Relaxed structures: W2SSe2Te

The amount of P in W2SSe2Te was varied, by putting it in place of one Se atom (site 2 of 2) in cells of 54, 24 and 12 atoms. In each cell the atoms and the lattice relaxed.

W2SSe2Te (P3m1), relaxed in r2SCAN+D3(BJ) (VASP):
{"group": "P3m1", "cell": {"a": 3.319, "c": 13.157}, "sites": [["S", "1a", 0, 0, 0.3662], ["Se", "1a", 0, 0, 0.1253], ["Se", "1c", "2/3", "1/3", 0.8836], ["Te", "1c", "2/3", "1/3", 0.614], ["W", "1a", 0, 0, 0.7586], ["W", "1c", "2/3", "1/3", 0.2523]]}

W2SSe2Te (P3m1), relaxed in rev-vdW-DF2 (VASP):
{"group": "P3m1", "cell": {"a": 3.323, "c": 13.157}, "sites": [["S", "1a", 0, 0, 0.3678], ["Se", "1a", 0, 0, 0.1241], ["Se", "1c", "2/3", "1/3", 0.885], ["Te", "1c", "2/3", "1/3", 0.6121], ["W", "1a", 0, 0, 0.7583], ["W", "1c", "2/3", "1/3", 0.2528]]}

P substituting for Se (site 2 of 2) in W2SSe2Te (P3m1), 5.56% P, spin-polarized, relaxed in r2SCAN+D3(BJ) (VASP):
{"group": "R3m", "cell": {"a": 9.962, "c": 39.281}, "sites": [["P", "3a", 0, 0, 0.4879], ["S", "9b", 0.111, 0.5555, 0.3225], ["S", "9b", 0.111, 0.5555, 0.9891], ["S", "9b", 0.1111, 0.5555, 0.6558], ["Se", "3a", 0, 0, 0.1491], ["Se", "3a", 0, 0, 0.8159], ["Se", "9b", 0.1107, 0.2215, 0.4032], ["Se", "9b", 0.111, 0.5555, 0.7365], ["Se", "9b", 0.1111, 0.2222, 0.7364], ["Se", "18c", 0.0008, 0.3336, 0.1493], ["Te", "3a", 0, 0, 0.2397], ["Te", "3a", 0, 0, 0.5734], ["Te", "3a", 0, 0, 0.9059], ["Te", "18c", 0.0005, 0.3337, 0.9062], ["W", "3a", 0, 0, 0.0273], ["W", "3a", 0, 0, 0.3605], ["W", "3a", 0, 0, 0.6939], ["W", "9b", 0.1103, 0.2206, 0.5243], ["W", "9b", 0.1106, 0.2213, 0.1911], ["W", "9b", 0.1109, 0.5554, 0.5243], ["W", "18c", 0.0001, 0.3332, 0.3607]]}

P substituting for Se (site 2 of 2) in W2SSe2Te (P3m1), 5.56% P, spin-polarized, relaxed in rev-vdW-DF2 (VASP):
{"group": "R3m", "cell": {"a": 9.975, "c": 39.201}, "sites": [["P", "3a", 0, 0, 0.8198], ["S", "9b", 0.111, 0.5555, 0.6554], ["S", "9b", 0.111, 0.5555, 0.322], ["S", "9b", 0.111, 0.5555, 0.9888], ["Se", "3a", 0, 0, 0.1485], ["Se", "3a", 0, 0, 0.4818], ["Se", "9b", 0.1106, 0.2212, 0.7372], ["Se", "9b", 0.111, 0.5555, 0.0704], ["Se", "9b", 0.1111, 0.5555, 0.7371], ["Se", "18c", 0.001, 0.334, 0.482], ["Te", "3a", 0, 0, 0.2398], ["Te", "3a", 0, 0, 0.5736], ["Te", "3a", 0, 0, 0.9074], ["Te", "18c", 0.0003, 0.3336, 0.24], ["W", "3a", 0, 0, 0.0273], ["W", "3a", 0, 0, 0.3607], ["W", "3a", 0, 0, 0.6939], ["W", "9b", 0.11, 0.2199, 0.8575], ["W", "9b", 0.1107, 0.2214, 0.5243], ["W", "9b", 0.1109, 0.5555, 0.8575], ["W", "18c", 0.0001, 0.3332, 0.694]]}

P substituting for Se (site 2 of 2) in W2SSe2Te (P3m1), 12.5% P, relaxed in r2SCAN+D3(BJ) (VASP):
{"group": "P3m1", "cell": {"a": 6.647, "c": 12.996}, "sites": [["P", "1a", 0, 0, 0.8746], ["S", "1c", "2/3", "1/3", 0.3649], ["S", "3d", 0.167, 0.334, 0.3651], ["Se", "1c", "2/3", "1/3", 0.1215], ["Se", "3d", 0.0013, 0.5006, 0.888], ["Se", "3d", 0.1658, 0.3317, 0.1214], ["Te", "1a", 0, 0, 0.6131], ["Te", "3d", 0.5005, 0.0011, 0.6167], ["W", "1a", 0, 0, 0.2504], ["W", "1c", "2/3", "1/3", 0.763], ["W", "3d", 0.0002, 0.5001, 0.2496], ["W", "3d", 0.1634, 0.3268, 0.7634]]}

P substituting for Se (site 2 of 2) in W2SSe2Te (P3m1), 12.5% P, relaxed in rev-vdW-DF2 (VASP):
{"group": "P3m1", "cell": {"a": 6.654, "c": 12.987}, "sites": [["P", "1a", 0, 0, 0.8766], ["S", "1c", "2/3", "1/3", 0.3664], ["S", "3d", 0.167, 0.3341, 0.3667], ["Se", "1c", "2/3", "1/3", 0.1202], ["Se", "3d", 0.0012, 0.5006, 0.8895], ["Se", "3d", 0.1657, 0.3315, 0.12], ["Te", "1a", 0, 0, 0.6114], ["Te", "3d", 0.5005, 0.001, 0.6146], ["W", "1a", 0, 0, 0.2509], ["W", "1c", "2/3", "1/3", 0.7628], ["W", "3d", 0.0003, 0.5001, 0.2499], ["W", "3d", 0.1636, 0.3272, 0.7632]]}

P substituting for Se (site 2 of 2) in W2SSe2Te (P3m1), 25% P, relaxed in r2SCAN+D3(BJ) (VASP):
12
Lattice="3.3152 0 0 -1.6576 2.8711 0 0 0 25.9929" pbc="T T T"
Se 1.658 0.957 1.656
W 0 1.914 3.328
S 1.658 0.957 4.828
Te 0 1.914 8.074
W 1.658 0.957 10.052
P 0 1.914 11.468
Se 1.658 0.957 14.496
W 0 1.914 16.17
S 1.658 0.957 17.669
Te 0 1.914 20.921
W 1.658 0.957 22.825
Se 0 1.914 24.471

P substituting for Se (site 2 of 2) in W2SSe2Te (P3m1), 25% P, relaxed in rev-vdW-DF2 (VASP):
12
Lattice="3.3131 0 0 -1.6566 2.8693 0 0 0 25.9968" pbc="T T T"
Se 1.657 0.956 1.638
W 0 1.913 3.334
S 1.657 0.956 4.85
Te 0 1.913 8.05
W 1.657 0.956 10.055
P 0 1.913 11.512
Se 1.657 0.956 14.476
W 0 1.913 16.174
S 1.657 0.956 17.689
Te 0 1.913 20.892
W 1.657 0.956 22.82
Se 0 1.913 24.49
